Relaxed structures: MoSSe

Biaxial strain was applied to MoSSe in the (100) plane. Positive strain is tensile. Indices refer to the conventional cell of the ordered crystal (Cm). On the hexagonal axes of the simpler crystal in which S and Se aren't told apart, (100) is of the type {0001}. The atoms and the rest of the lattice relaxed, so that the only stress is the imposed one.

MoSSe (Cm), +0.5% biaxial strain in the (100) plane, relaxed in PBE+D3(BJ) (VASP):
{"group": "Cm", "cell": {"a": 25.449, "b": 3.228, "c": 5.586, "beta": 102.57}, "sites": [["Mo", "2a", 0.1274, 0, 0.7964], ["Mo", "2a", 0.1276, 0.5, 0.291], ["Mo", "2a", 0.3724, 0, 0.7095], ["Mo", "2a", 0.3726, 0.5, 0.2031], ["S", "2a", 0.1889, 0.5, 0.021], ["S", "2a", 0.3101, 0, 0.979], ["S", "2a", 0.3115, 0.5, 0.4781], ["S", "2a", 0.4346, 0, 0.101], ["Se", "2a", 0.0585, 0.5, 0.8923], ["Se", "2a", 0.0596, 0, 0.3927], ["Se", "2a", 0.1957, 0, 0.5282], ["Se", "2a", 0.441, 0.5, 0.6076]]}

MoSSe (Cm), +1% biaxial strain in the (100) plane, relaxed in PBE+D3(BJ) (VASP):
{"group": "Cm", "cell": {"a": 25.409, "b": 3.244, "c": 5.614, "beta": 102.65}, "sites": [["Mo", "2a", 0.1274, 0, 0.797], ["Mo", "2a", 0.1276, 0.5, 0.2904], ["Mo", "2a", 0.3724, 0, 0.7092], ["Mo", "2a", 0.3726, 0.5, 0.2035], ["S", "2a", 0.0654, 0.5, 0.8991], ["S", "2a", 0.1884, 0, 0.5218], ["S", "2a", 0.1898, 0.5, 0.0209], ["S", "2a", 0.3112, 0, 0.9791], ["Se", "2a", 0.0591, 0, 0.3925], ["Se", "2a", 0.3045, 0.5, 0.4719], ["Se", "2a", 0.4403, 0.5, 0.6071], ["Se", "2a", 0.4414, 0, 0.1076]]}

MoSSe (Cm), +1.5% biaxial strain in the (100) plane, relaxed in PBE+D3(BJ) (VASP):
{"group": "Cm", "cell": {"a": 25.37, "b": 3.26, "c": 5.642, "beta": 102.73}, "sites": [["Mo", "2a", 0.1274, 0, 0.7972], ["Mo", "2a", 0.1275, 0.5, 0.2903], ["Mo", "2a", 0.3725, 0, 0.7092], ["Mo", "2a", 0.3726, 0.5, 0.2032], ["S", "2a", 0.0655, 0.5, 0.8992], ["S", "2a", 0.1883, 0, 0.5218], ["S", "2a", 0.1897, 0.5, 0.0209], ["S", "2a", 0.3113, 0, 0.9791], ["Se", "2a", 0.0592, 0, 0.3927], ["Se", "2a", 0.3046, 0.5, 0.4719], ["Se", "2a", 0.4402, 0.5, 0.6069], ["Se", "2a", 0.4413, 0, 0.1075]]}

MoSSe (Cm), +1.5% biaxial strain in the (100) plane, other dimensions held, relaxed in PBE+D3(BJ) (VASP):
{"group": "Cm", "cell": {"a": 25.508, "b": 3.26, "c": 5.642, "beta": 102.67}, "sites": [["Mo", "2a", 0.1274, 0, 0.7972], ["Mo", "2a", 0.1275, 0.5, 0.2904], ["Mo", "2a", 0.3725, 0, 0.7092], ["Mo", "2a", 0.3726, 0.5, 0.2032], ["S", "2a", 0.0658, 0.5, 0.8996], ["S", "2a", 0.188, 0, 0.5214], ["S", "2a", 0.1894, 0.5, 0.0207], ["S", "2a", 0.3116, 0, 0.9794], ["Se", "2a", 0.0595, 0, 0.3931], ["Se", "2a", 0.3049, 0.5, 0.4722], ["Se", "2a", 0.4398, 0.5, 0.6065], ["Se", "2a", 0.441, 0, 0.1072]]}
